Relaxed structures: LaTe3

One point defect at a time was put into a sheet of LaTe3: Te vacancy (4-fold site); La vacancy. The perfect cell has 32 atoms. Its lattice was held, and the atoms relaxed.

A sheet of LaTe3, relaxed in PBEsol:
32
Lattice="7.9834 6.2806 0 -7.9834 6.2806 0 0 0 20.2186" pbc="T T F"
Te -2.994 2.928 6.303
Te 0.998 2.928 6.303
Te -6.985 6.493 6.303
Te -2.994 6.493 6.303
Te 0.998 6.493 6.303
Te 4.99 6.493 6.303
Te -2.994 9.209 6.303
Te 0.998 9.209 6.303
La -0.998 1.57 8.526
La -4.99 7.851 8.526
La -0.998 7.851 8.526
La 2.994 7.851 8.526
Te -4.99 4.71 9.189
Te -0.998 4.71 9.189
Te 2.994 4.71 9.189
Te -0.998 10.991 9.189
Te 0.998 1.57 11.029
Te -2.994 7.851 11.029
Te 0.998 7.851 11.029
Te 4.99 7.851 11.029
La -2.994 4.71 11.692
La 0.998 4.71 11.692
La 4.99 4.71 11.692
La 0.998 10.991 11.692
Te -0.998 3.353 13.915
Te 2.994 3.353 13.915
Te -4.99 6.068 13.915
Te -0.998 6.068 13.915
Te 2.994 6.068 13.915
Te 6.985 6.068 13.915
Te -0.998 9.633 13.915
Te 2.994 9.633 13.915

A neutral Te vacancy (4-fold site) in a sheet of LaTe3, 32-atom cell, relaxed in PBEsol:
31
Lattice="7.9834 6.2806 0 -7.9834 6.2806 0 0 0 20.2186" pbc="T T F"
Te -2.889 2.934 6.238
Te -7.09 6.487 6.238
Te -2.889 6.487 6.238
Te 0.894 9.215 6.238
Te 0.935 2.926 6.274
Te 0.935 6.495 6.274
Te 5.053 6.495 6.274
Te -2.931 9.206 6.274
La -4.99 7.712 8.366
La 2.994 7.99 8.366
La -0.998 1.57 8.562
La -0.998 7.851 8.562
Te -4.99 4.71 9.054
Te -0.873 4.71 9.319
Te -1.123 10.991 9.319
Te 1.137 1.663 10.957
Te 1.137 7.758 10.957
Te 4.85 7.758 10.957
Te -3.133 7.943 10.957
La -3.061 4.71 11.586
La 1.065 10.991 11.586
La 0.86 4.71 12.031
La 5.127 4.71 12.031
Te -4.99 6.058 13.915
Te 2.994 9.644 13.915
Te -1.358 3.348 13.975
Te 2.994 3.328 13.957
Te -1.358 6.073 13.975
Te 2.994 6.093 13.957
Te 7.345 6.073 13.975
Te -0.638 9.628 13.975

A neutral La vacancy in a sheet of LaTe3, 32-atom cell, relaxed in PBEsol:
31
Lattice="7.9834 6.2806 0 -7.9834 6.2806 0 0 0 20.2186" pbc="T T F"
Te 0.998 2.771 6.263
Te -2.876 2.932 6.336
Te -6.985 6.338 6.265
Te -2.876 6.489 6.336
Te 4.872 6.489 6.336
Te 0.998 6.65 6.263
Te -3.111 9.213 6.336
Te 0.998 9.364 6.265
La -0.972 1.443 8.504
La -5.015 7.724 8.504
La -0.972 7.978 8.504
La 2.968 7.978 8.504
Te -0.419 4.71 9.05
Te 2.415 4.71 9.05
Te -4.691 4.71 9.47
Te -1.297 10.991 9.47
Te 0.998 1.597 11.02
Te 0.998 7.824 11.02
Te -2.994 7.851 11.063
Te 4.99 7.851 11.063
La -2.351 4.71 11.712
La 4.347 4.71 11.712
La 0.998 10.991 11.729
Te -4.691 6.066 13.638
Te 6.687 6.066 13.638
Te -1.296 9.636 13.638
Te 3.292 9.636 13.638
Te -0.662 3.375 14.113
Te 2.658 3.375 14.113
Te -0.662 6.046 14.113
Te 2.658 6.046 14.113
